Relaxed structures: ZrTiSi2O8

The Ti and Zr atoms of ZrTiSi2O8 were arranged in different patterns on the sites that they share. All patterns used one cell of 24 atoms with 4 of these sites, and the atoms and the lattice relaxed.

ZrTiSi2O8 (P3), relaxed in r2SCAN (VASP):
{"group": "P3", "cell": {"a": 5.291, "c": 9.586}, "sites": [["O", "1a", 0, 0, 0.7272], ["O", "1c", "2/3", "1/3", 0.2809], ["O", "3d", 0.3168, 0.0109, 0.993], ["O", "3d", 0.3332, 0.1661, 0.504], ["Si", "1a", 0, 0, 0.5587], ["Si", "1c", "2/3", "1/3", 0.4496], ["Ti", "1a", 0, 0, 0.9166], ["Zr", "1c", "2/3", "1/3", 0.0762]]}

ZrTiSi2O8 (P321), P321 order with 100% unlike pairs, relaxed in r2SCAN (VASP):
{"group": "P321", "cell": {"a": 5.291, "c": 19.17}, "sites": [["O", "2d", "1/3", "2/3", 0.3883], ["O", "2d", "1/3", "2/3", 0.8885], ["O", "3e", 0, 0.4995, 0], ["O", "3f", 0, 0.5003, 0.5], ["O", "6g", 0.0165, 0.3607, 0.7557], ["Si", "2d", "1/3", "2/3", 0.4726], ["Si", "2d", "1/3", "2/3", 0.9728], ["Ti", "2d", "1/3", "2/3", 0.7939], ["Zr", "2d", "1/3", "2/3", 0.2859]]}

ZrTiSi2O8 (P321), P321 order with 100% unlike pairs, relaxed in PBE (VASP):
{"group": "P321", "cell": {"a": 5.343, "c": 19.264}, "sites": [["O", "2d", "1/3", "2/3", 0.3881], ["O", "2d", "1/3", "2/3", 0.8883], ["O", "3e", 0, 0.4995, 0], ["O", "3f", 0, 0.5003, 0.5], ["O", "6g", 0.0159, 0.3644, 0.7556], ["Si", "2d", "1/3", "2/3", 0.4726], ["Si", "2d", "1/3", "2/3", 0.9729], ["Ti", "2d", "1/3", "2/3", 0.7937], ["Zr", "2d", "1/3", "2/3", 0.2858]]}

ZrTiSi2O8 (P321), P321 order with 0% unlike pairs, relaxed in r2SCAN (VASP):
{"group": "P321", "cell": {"a": 5.293, "c": 19.231}, "sites": [["O", "2d", "1/3", "2/3", 0.1296], ["O", "2d", "1/3", "2/3", 0.648], ["O", "3e", 0, 0.3712, 0], ["O", "3f", 0, 0.3421, 0.5], ["O", "6g", 0.0001, 0.5002, 0.2408], ["Si", "2d", "1/3", "2/3", 0.2137], ["Si", "2d", "1/3", "2/3", 0.7319], ["Ti", "2d", "1/3", "2/3", 0.0356], ["Zr", "2d", "1/3", "2/3", 0.5454]]}

ZrTiSi2O8 (P321), P321 order with 0% unlike pairs, relaxed in PBE (VASP):
{"group": "P321", "cell": {"a": 5.344, "c": 19.32}, "sites": [["O", "2d", "1/3", "2/3", 0.1297], ["O", "2d", "1/3", "2/3", 0.6474], ["O", "3e", 0, 0.3759, 0], ["O", "3f", 0, 0.3452, 0.5], ["O", "6g", 0.0001, 0.5, 0.2412], ["Si", "2d", "1/3", "2/3", 0.2141], ["Si", "2d", "1/3", "2/3", 0.7316], ["Ti", "2d", "1/3", "2/3", 0.0356], ["Zr", "2d", "1/3", "2/3", 0.5449]]}
